Relaxed structures: Zr2WMoS8

In Zr2WMoS8, every Mo atom was replaced by V or Re. Each began in the structure of Zr2WMoS8, and the atoms and the lattice relaxed within its symmetry.

Zr2WMoS8 (Pmm2), relaxed in rev-vdW-DF2 (VASP):
{"group": "Pmm2", "cell": {"a": 3.325, "b": 12.134, "c": 5.891}, "sites": [["Mo", "1c", 0.5, 0, 0.164], ["S", "2g", 0, 0.1264, 0.3154], ["S", "2g", 0, 0.3736, 0.6841], ["S", "2h", 0.5, 0.1318, 0.8479], ["S", "2h", 0.5, 0.3675, 0.1517], ["W", "1d", 0.5, 0.5, 0.8393], ["Zr", "1a", 0, 0, 0.6728], ["Zr", "1b", 0, 0.5, 0.3254]]}

Zr2WVS8 (Pmm2), spin-polarized, relaxed in rev-vdW-DF2 (VASP):
{"group": "Pmm2", "cell": {"a": 3.341, "b": 12.047, "c": 5.879}, "sites": [["S", "2g", 0, 0.1232, 0.3092], ["S", "2g", 0, 0.3729, 0.687], ["S", "2h", 0.5, 0.1302, 0.8501], ["S", "2h", 0.5, 0.3667, 0.1549], ["V", "1c", 0.5, 0, 0.1598], ["W", "1d", 0.5, 0.5, 0.842], ["Zr", "1a", 0, 0, 0.6681], ["Zr", "1b", 0, 0.5, 0.3278]]}

Zr2WReS8 (Pmm2), relaxed in rev-vdW-DF2 (VASP):
{"group": "Pmm2", "cell": {"a": 3.308, "b": 12.21, "c": 5.846}, "sites": [["Re", "1c", 0.5, 0, 0.1573], ["S", "2g", 0, 0.1243, 0.3098], ["S", "2g", 0, 0.3742, 0.6866], ["S", "2h", 0.5, 0.1312, 0.8476], ["S", "2h", 0.5, 0.3674, 0.1562], ["W", "1d", 0.5, 0.5, 0.8434], ["Zr", "1a", 0, 0, 0.6713], ["Zr", "1b", 0, 0.5, 0.3274]]}
